Relaxed structures: SrSiO3

In SrSiO3, one Si atom in 8 was replaced by Ni, Pt or Au. All runs used one cell of 40 atoms, in which the atoms and the lattice relaxed.

SrSiO3 (Pm-3m), relaxed in HISS (our DFT code):
{"group": "Pm-3m", "cell": {"a": 3.633}, "sites": [["O", "3c", 0, 0.5, 0.5], ["Si", "1b", 0.5, 0.5, 0.5], ["Sr", "1a", 0, 0, 0]]}

Ni substituting for Si in SrSiO3 (Pm-3m), 1 in 8, spin-polarized, relaxed in r2SCAN (our DFT code):
{"group": "Pm-3m", "cell": {"a": 7.402}, "sites": [["Ni", "1a", 0, 0, 0], ["O", "6e", 0, 0, 0.2721], ["O", "6f", 0.2524, 0.5, 0.5], ["O", "12h", 0, 0.256, 0.5], ["Si", "1b", 0.5, 0.5, 0.5], ["Si", "3c", 0, 0.5, 0.5], ["Si", "3d", 0, 0, 0.5], ["Sr", "8g", 0.2491, 0.2491, 0.2491]]}

Ni substituting for Si in SrSiO3 (Pm-3m), 1 in 8, spin-polarized, relaxed in PBEsol (our DFT code):
{"group": "Pm-3m", "cell": {"a": 7.376}, "sites": [["Ni", "1a", 0, 0, 0], ["O", "6e", 0, 0, 0.2687], ["O", "6f", 0.2518, 0.5, 0.5], ["O", "12h", 0, 0.2546, 0.5], ["Si", "1b", 0.5, 0.5, 0.5], ["Si", "3c", 0, 0.5, 0.5], ["Si", "3d", 0, 0, 0.5], ["Sr", "8g", 0.249, 0.249, 0.249]]}

Pt substituting for Si in SrSiO3 (Pm-3m), 1 in 8, relaxed in r2SCAN (our DFT code):
{"group": "Pm-3m", "cell": {"a": 7.399}, "sites": [["O", "6e", 0, 0, 0.2671], ["O", "6f", 0.2515, 0.5, 0.5], ["O", "12h", 0, 0.2527, 0.5], ["Pt", "1a", 0, 0, 0], ["Si", "1b", 0.5, 0.5, 0.5], ["Si", "3c", 0, 0.5, 0.5], ["Si", "3d", 0, 0, 0.5], ["Sr", "8g", 0.2524, 0.2524, 0.2524]]}

Pt substituting for Si in SrSiO3 (Pm-3m), 1 in 8, relaxed in PBEsol (our DFT code):
{"group": "Pm-3m", "cell": {"a": 7.384}, "sites": [["O", "6e", 0, 0, 0.2663], ["O", "6f", 0.2514, 0.5, 0.5], ["O", "12h", 0, 0.2524, 0.5], ["Pt", "1a", 0, 0, 0], ["Si", "1b", 0.5, 0.5, 0.5], ["Si", "3c", 0, 0.5, 0.5], ["Si", "3d", 0, 0, 0.5], ["Sr", "8g", 0.2523, 0.2523, 0.2523]]}

Pt substituting for Si in SrSiO3 (Pm-3m), 1 in 8, relaxed in SG4 (VASP):
{"group": "Pm-3m", "cell": {"a": 7.391}, "sites": [["O", "6e", 0, 0, 0.2666], ["O", "6f", 0.2514, 0.5, 0.5], ["O", "12h", 0, 0.2525, 0.5], ["Pt", "1a", 0, 0, 0], ["Si", "1b", 0.5, 0.5, 0.5], ["Si", "3c", 0, 0.5, 0.5], ["Si", "3d", 0, 0, 0.5], ["Sr", "8g", 0.2523, 0.2523, 0.2523]]}

Pt substituting for Si in SrSiO3 (Pm-3m), 1 in 8, relaxed in HISS (our DFT code):
{"group": "Pm-3m", "cell": {"a": 7.345}, "sites": [["O", "6e", 0, 0, 0.2661], ["O", "6f", 0.2516, 0.5, 0.5], ["O", "12h", 0, 0.2527, 0.5], ["Pt", "1a", 0, 0, 0], ["Si", "1b", 0.5, 0.5, 0.5], ["Si", "3c", 0, 0.5, 0.5], ["Si", "3d", 0, 0, 0.5], ["Sr", "8g", 0.2526, 0.2526, 0.2526]]}

Au substituting for Si in SrSiO3 (Pm-3m), 1 in 8, spin-polarized, relaxed in r2SCAN (our DFT code):
{"group": "Pm-3m", "cell": {"a": 7.435}, "sites": [["Au", "1a", 0, 0, 0], ["O", "6e", 0, 0, 0.2721], ["O", "6f", 0.2522, 0.5, 0.5], ["O", "12h", 0, 0.2543, 0.5], ["Si", "1b", 0.5, 0.5, 0.5], ["Si", "3c", 0, 0.5, 0.5], ["Si", "3d", 0, 0, 0.5], ["Sr", "8g", 0.2531, 0.2531, 0.2531]]}

Au substituting for Si in SrSiO3 (Pm-3m), 1 in 8, spin-polarized, relaxed in PBEsol (our DFT code):
{"group": "Pm-3m", "cell": {"a": 7.42}, "sites": [["Au", "1a", 0, 0, 0], ["O", "6e", 0, 0, 0.2711], ["O", "6f", 0.252, 0.5, 0.5], ["O", "12h", 0, 0.2539, 0.5], ["Si", "1b", 0.5, 0.5, 0.5], ["Si", "3c", 0, 0.5, 0.5], ["Si", "3d", 0, 0, 0.5], ["Sr", "8g", 0.2531, 0.2531, 0.2531]]}
